Relaxed structures: Co2GaGe

A uniaxial stress strained Co2GaGe along [111]. Positive strain is tensile. Indices refer to the conventional cell of the ordered crystal (Fm-3m). The atoms and the rest of the lattice relaxed, so that the only stress is the imposed one.

Co2GaGe (Fm-3m), spin-polarized, relaxed in SCAN (GPAW):
{"group": "Fm-3m", "cell": {"a": 5.719}, "sites": [["Co", "8c", 0.25, 0.25, 0.25], ["Ga", "4a", 0, 0, 0], ["Ge", "4b", 0, 0, 0.5]]}

Co2GaGe (Fm-3m), +0.75% uniaxial strain along [111], spin-polarized, relaxed in PBEsol (VASP):
{"group": "R-3m", "cell": {"a": 4.031, "c": 9.975}, "sites": [["Co", "6c", 0, 0, 0.2498], ["Ga", "3a", 0, 0, 0], ["Ge", "3b", 0, 0, 0.5]]}

Co2GaGe (Fm-3m), +0.75% uniaxial strain along [111], spin-polarized, relaxed in SCAN (GPAW):
{"group": "R-3m", "cell": {"a": 4.033, "c": 9.981}, "sites": [["Co", "6c", 0, 0, 0.2498], ["Ga", "3a", 0, 0, 0], ["Ge", "3b", 0, 0, 0.5]]}

Co2GaGe (Fm-3m), +1.5% uniaxial strain along [111], spin-polarized, relaxed in PBEsol (VASP):
{"group": "R-3m", "cell": {"a": 4.02, "c": 10.049}, "sites": [["Co", "6c", 0, 0, 0.2495], ["Ga", "3a", 0, 0, 0], ["Ge", "3b", 0, 0, 0.5]]}

Co2GaGe (Fm-3m), +1.5% uniaxial strain along [111], spin-polarized, relaxed in SCAN (GPAW):
{"group": "R-3m", "cell": {"a": 4.021, "c": 10.055}, "sites": [["Co", "6c", 0, 0, 0.2497], ["Ga", "3a", 0, 0, 0], ["Ge", "3b", 0, 0, 0.5]]}

Co2GaGe (Fm-3m), +2.25% uniaxial strain along [111], spin-polarized, relaxed in PBEsol (VASP):
{"group": "R-3m", "cell": {"a": 4.01, "c": 10.124}, "sites": [["Co", "6c", 0, 0, 0.2493], ["Ga", "3a", 0, 0, 0], ["Ge", "3b", 0, 0, 0.5]]}

Co2GaGe (Fm-3m), +2.25% uniaxial strain along [111], spin-polarized, relaxed in SCAN (GPAW):
{"group": "R-3m", "cell": {"a": 4.01, "c": 10.129}, "sites": [["Co", "6c", 0, 0, 0.2495], ["Ga", "3a", 0, 0, 0], ["Ge", "3b", 0, 0, 0.5]]}

Co2GaGe (Fm-3m), +2.25% uniaxial strain along [111], other dimensions held, spin-polarized, relaxed in PBEsol (VASP):
{"group": "R-3m", "cell": {"a": 4.042, "c": 10.124}, "sites": [["Co", "6c", 0, 0, 0.2494], ["Ga", "3a", 0, 0, 0], ["Ge", "3b", 0, 0, 0.5]]}

Co2GaGe (Fm-3m), +2.25% uniaxial strain along [111], other dimensions held, spin-polarized, relaxed in SCAN (GPAW):
{"group": "R-3m", "cell": {"a": 4.044, "c": 10.129}, "sites": [["Co", "6c", 0, 0, 0.2497], ["Ga", "3a", 0, 0, 0], ["Ge", "3b", 0, 0, 0.5]]}
